Relaxed structures: BaZrN2

A uniaxial stress strained BaZrN2 along [001]. Positive strain is tensile. The atoms and the rest of the lattice relaxed, so that the only stress is the imposed one.

BaZrN2 (P4/nmm), relaxed in HSE06 (VASP):
{"group": "P4/nmm", "origin": 2, "cell": {"a": 4.15, "c": 8.405}, "sites": [["Ba", "2c", 0.25, 0.25, 0.6512], ["N", "2a", 0.25, 0.75, 0], ["N", "2c", 0.25, 0.25, 0.3242], ["Zr", "2c", 0.25, 0.25, 0.088]]}

BaZrN2 (P4/nmm), relaxed in PBEsol (VASP):
{"group": "P4/nmm", "origin": 2, "cell": {"a": 4.138, "c": 8.32}, "sites": [["Ba", "2c", 0.25, 0.25, 0.6521], ["N", "2a", 0.25, 0.75, 0], ["N", "2c", 0.25, 0.25, 0.3267], ["Zr", "2c", 0.25, 0.25, 0.0876]]}

BaZrN2 (P4/nmm), relaxed in r2SCAN+rVV10 (VASP):
{"group": "P4/nmm", "origin": 2, "cell": {"a": 4.162, "c": 8.362}, "sites": [["Ba", "2c", 0.25, 0.25, 0.6522], ["N", "2a", 0.25, 0.75, 0], ["N", "2c", 0.25, 0.25, 0.326], ["Zr", "2c", 0.25, 0.25, 0.0879]]}

BaZrN2 (P4/nmm), -1.5% uniaxial strain along [001], relaxed in HSE06 (VASP):
{"group": "P4/nmm", "origin": 2, "cell": {"a": 4.166, "c": 8.278}, "sites": [["Ba", "2c", 0.25, 0.25, 0.6523], ["N", "2a", 0.25, 0.75, 0], ["N", "2c", 0.25, 0.25, 0.3263], ["Zr", "2c", 0.25, 0.25, 0.0877]]}

BaZrN2 (P4/nmm), -1.5% uniaxial strain along [001], relaxed in PBEsol (VASP):
{"group": "P4/nmm", "origin": 2, "cell": {"a": 4.154, "c": 8.195}, "sites": [["Ba", "2c", 0.25, 0.25, 0.6535], ["N", "2a", 0.25, 0.75, 0], ["N", "2c", 0.25, 0.25, 0.3288], ["Zr", "2c", 0.25, 0.25, 0.0871]]}

BaZrN2 (P4/nmm), -1.5% uniaxial strain along [001], relaxed in r2SCAN (VASP):
{"group": "P4/nmm", "origin": 2, "cell": {"a": 4.187, "c": 8.278}, "sites": [["Ba", "2c", 0.25, 0.25, 0.6531], ["N", "2a", 0.25, 0.75, 0], ["N", "2c", 0.25, 0.25, 0.327], ["Zr", "2c", 0.25, 0.25, 0.0873]]}

BaZrN2 (P4/nmm), -1.5% uniaxial strain along [001], relaxed in r2SCAN+rVV10 (VASP):
{"group": "P4/nmm", "origin": 2, "cell": {"a": 4.178, "c": 8.236}, "sites": [["Ba", "2c", 0.25, 0.25, 0.6535], ["N", "2a", 0.25, 0.75, 0], ["N", "2c", 0.25, 0.25, 0.3281], ["Zr", "2c", 0.25, 0.25, 0.0874]]}

BaZrN2 (P4/nmm), +1.5% uniaxial strain along [001], relaxed in HSE06 (VASP):
{"group": "P4/nmm", "origin": 2, "cell": {"a": 4.134, "c": 8.53}, "sites": [["Ba", "2c", 0.25, 0.25, 0.6504], ["N", "2a", 0.25, 0.75, 0], ["N", "2c", 0.25, 0.25, 0.3219], ["Zr", "2c", 0.25, 0.25, 0.0882]]}

BaZrN2 (P4/nmm), +1.5% uniaxial strain along [001], relaxed in PBEsol (VASP):
{"group": "P4/nmm", "origin": 2, "cell": {"a": 4.121, "c": 8.445}, "sites": [["Ba", "2c", 0.25, 0.25, 0.6509], ["N", "2a", 0.25, 0.75, 0], ["N", "2c", 0.25, 0.25, 0.3246], ["Zr", "2c", 0.25, 0.25, 0.0879]]}

BaZrN2 (P4/nmm), +1.5% uniaxial strain along [001], relaxed in r2SCAN (VASP):
{"group": "P4/nmm", "origin": 2, "cell": {"a": 4.154, "c": 8.53}, "sites": [["Ba", "2c", 0.25, 0.25, 0.651], ["N", "2a", 0.25, 0.75, 0], ["N", "2c", 0.25, 0.25, 0.3226], ["Zr", "2c", 0.25, 0.25, 0.0879]]}

BaZrN2 (P4/nmm), +1.5% uniaxial strain along [001], relaxed in r2SCAN+rVV10 (VASP):
{"group": "P4/nmm", "origin": 2, "cell": {"a": 4.145, "c": 8.487}, "sites": [["Ba", "2c", 0.25, 0.25, 0.6511], ["N", "2a", 0.25, 0.75, 0], ["N", "2c", 0.25, 0.25, 0.3239], ["Zr", "2c", 0.25, 0.25, 0.0882]]}

BaZrN2 (P4/nmm), +3% uniaxial strain along [001], relaxed in HSE06 (VASP):
{"group": "P4/nmm", "origin": 2, "cell": {"a": 4.118, "c": 8.656}, "sites": [["Ba", "2c", 0.25, 0.25, 0.65], ["N", "2a", 0.25, 0.75, 0], ["N", "2c", 0.25, 0.25, 0.3196], ["Zr", "2c", 0.25, 0.25, 0.0883]]}

BaZrN2 (P4/nmm), +3% uniaxial strain along [001], relaxed in PBEsol (VASP):
{"group": "P4/nmm", "origin": 2, "cell": {"a": 4.105, "c": 8.57}, "sites": [["Ba", "2c", 0.25, 0.25, 0.6502], ["N", "2a", 0.25, 0.75, 0], ["N", "2c", 0.25, 0.25, 0.3224], ["Zr", "2c", 0.25, 0.25, 0.0882]]}

BaZrN2 (P4/nmm), +3% uniaxial strain along [001], relaxed in r2SCAN (VASP):
{"group": "P4/nmm", "origin": 2, "cell": {"a": 4.138, "c": 8.656}, "sites": [["Ba", "2c", 0.25, 0.25, 0.6504], ["N", "2a", 0.25, 0.75, 0], ["N", "2c", 0.25, 0.25, 0.3203], ["Zr", "2c", 0.25, 0.25, 0.0881]]}

BaZrN2 (P4/nmm), +3% uniaxial strain along [001], relaxed in r2SCAN+rVV10 (VASP):
{"group": "P4/nmm", "origin": 2, "cell": {"a": 4.129, "c": 8.613}, "sites": [["Ba", "2c", 0.25, 0.25, 0.6504], ["N", "2a", 0.25, 0.75, 0], ["N", "2c", 0.25, 0.25, 0.3216], ["Zr", "2c", 0.25, 0.25, 0.0884]]}

BaZrN2 (P4/nmm), +3% uniaxial strain along [001], other dimensions held, relaxed in HSE06 (VASP):
{"group": "P4/nmm", "origin": 2, "cell": {"a": 4.15, "c": 8.656}, "sites": [["Ba", "2c", 0.25, 0.25, 0.651], ["N", "2a", 0.25, 0.75, 0], ["N", "2c", 0.25, 0.25, 0.3187], ["Zr", "2c", 0.25, 0.25, 0.0876]]}

BaZrN2 (P4/nmm), +3% uniaxial strain along [001], other dimensions held, relaxed in PBEsol (VASP):
{"group": "P4/nmm", "origin": 2, "cell": {"a": 4.138, "c": 8.57}, "sites": [["Ba", "2c", 0.25, 0.25, 0.651], ["N", "2a", 0.25, 0.75, 0], ["N", "2c", 0.25, 0.25, 0.3215], ["Zr", "2c", 0.25, 0.25, 0.0874]]}

BaZrN2 (P4/nmm), +3% uniaxial strain along [001], other dimensions held, relaxed in r2SCAN (VASP):
{"group": "P4/nmm", "origin": 2, "cell": {"a": 4.17, "c": 8.656}, "sites": [["Ba", "2c", 0.25, 0.25, 0.6513], ["N", "2a", 0.25, 0.75, 0], ["N", "2c", 0.25, 0.25, 0.3195], ["Zr", "2c", 0.25, 0.25, 0.0873]]}

BaZrN2 (P4/nmm), +3% uniaxial strain along [001], other dimensions held, relaxed in r2SCAN+rVV10 (VASP):
{"group": "P4/nmm", "origin": 2, "cell": {"a": 4.162, "c": 8.613}, "sites": [["Ba", "2c", 0.25, 0.25, 0.6512], ["N", "2a", 0.25, 0.75, 0], ["N", "2c", 0.25, 0.25, 0.3208], ["Zr", "2c", 0.25, 0.25, 0.0876]]}
